Relaxed structures: C56H62Si2

In C56H62Si2, every Si atom was replaced by Ge or Sn. Each began in the structure of C56H62Si2, and the atoms and the lattice relaxed within its symmetry.

C56H62Ge2 (P-1), relaxed in rVV10:
{"group": "P-1", "cell": {"a": 8.175, "b": 11.35, "c": 12.065, "alpha": 77.35, "beta": 89.4, "gamma": 85.49}, "sites": [["C", "2i", 0.0024, 0.2767, 0.4642], ["C", "2i", 0.0029, 0.278, 0.7755], ["C", "2i", 0.0353, 0.9418, 0.9078], ["C", "2i", 0.0699, 0.6198, 0.0358], ["C", "2i", 0.0712, 0.8809, 0.8186], ["C", "2i", 0.079, 0.15, 0.5196], ["C", "2i", 0.0886, 0.3222, 0.9559], ["C", "2i", 0.1062, 0.8231, 0.7457], ["C", "2i", 0.1206, 0.9956, 0.086], ["C", "2i", 0.1259, 0.2688, 0.8602], ["C", "2i", 0.1278, 0.3554, 0.3941], ["C", "2i", 0.1494, 0.6633, 0.215], ["C", "2i", 0.1568, 0.9369, 0.9933], ["C", "2i", 0.1865, 0.6121, 0.1196], ["C", "2i", 0.2124, 0.3122, 0.0401], ["C", "2i", 0.2461, 0.9887, 0.169], ["C", "2i", 0.2662, 0.5666, 0.7199], ["C", "2i", 0.2827, 0.208, 0.8534], ["C", "2i", 0.3135, 0.875, 0.9887], ["C", "2i", 0.3256, 0.4864, 0.6378], ["C", "2i", 0.3587, 0.8358, 0.5517], ["C", "2i", 0.3632, 0.2524, 0.0309], ["C", "2i", 0.3948, 0.5661, 0.8118], ["C", "2i", 0.3966, 0.9283, 0.1611], ["C", "2i", 0.4031, 0.1978, 0.9367], ["C", "2i", 0.4347, 0.8683, 0.07], ["C", "2i", 0.4404, 0.7806, 0.4577], ["C", "2i", 0.4845, 0.8655, 0.6333], ["Ge", "2i", 0.1877, 0.7336, 0.6351], ["H", "2i", 0.007, 0.9052, 0.4251], ["H", "2i", 0.0308, 0.2356, 0.7041], ["H", "2i", 0.0469, 0.6777, 0.4692], ["H", "2i", 0.077, 0.4488, 0.3603], ["H", "2i", 0.0986, 0.5822, 0.9615], ["H", "2i", 0.1208, 0.1004, 0.4542], ["H", "2i", 0.1543, 0.531, 0.7621], ["H", "2i", 0.1711, 0.3175, 0.3214], ["H", "2i", 0.1851, 0.3514, 0.1137], ["H", "2i", 0.1872, 0.1549, 0.5717], ["H", "2i", 0.2208, 0.0343, 0.2387], ["H", "2i", 0.2323, 0.4838, 0.5735], ["H", "2i", 0.2363, 0.3599, 0.446], ["H", "2i", 0.2434, 0.6577, 0.2799], ["H", "2i", 0.2868, 0.9204, 0.5114], ["H", "2i", 0.3048, 0.1675, 0.7801], ["H", "2i", 0.308, 0.5681, 0.1118], ["H", "2i", 0.3347, 0.8312, 0.9176], ["H", "2i", 0.3514, 0.7664, 0.3951], ["H", "2i", 0.3542, 0.6257, 0.8689], ["H", "2i", 0.3558, 0.3925, 0.6847], ["H", "2i", 0.4189, 0.4739, 0.8644], ["H", "2i", 0.4238, 0.9048, 0.7001], ["H", "2i", 0.4319, 0.0692, 0.4126], ["H", "2i", 0.4371, 0.518, 0.5926], ["H", "2i", 0.4382, 0.2155, 0.3251], ["H", "2i", 0.4527, 0.2453, 0.0985], ["H", "2i", 0.4704, 0.1594, 0.5891], ["H", "2i", 0.4877, 0.4046, 0.2258], ["H", "2i", 0.4886, 0.9279, 0.2256], ["H", "2i", 0.4918, 0.3069, 0.5072]]}
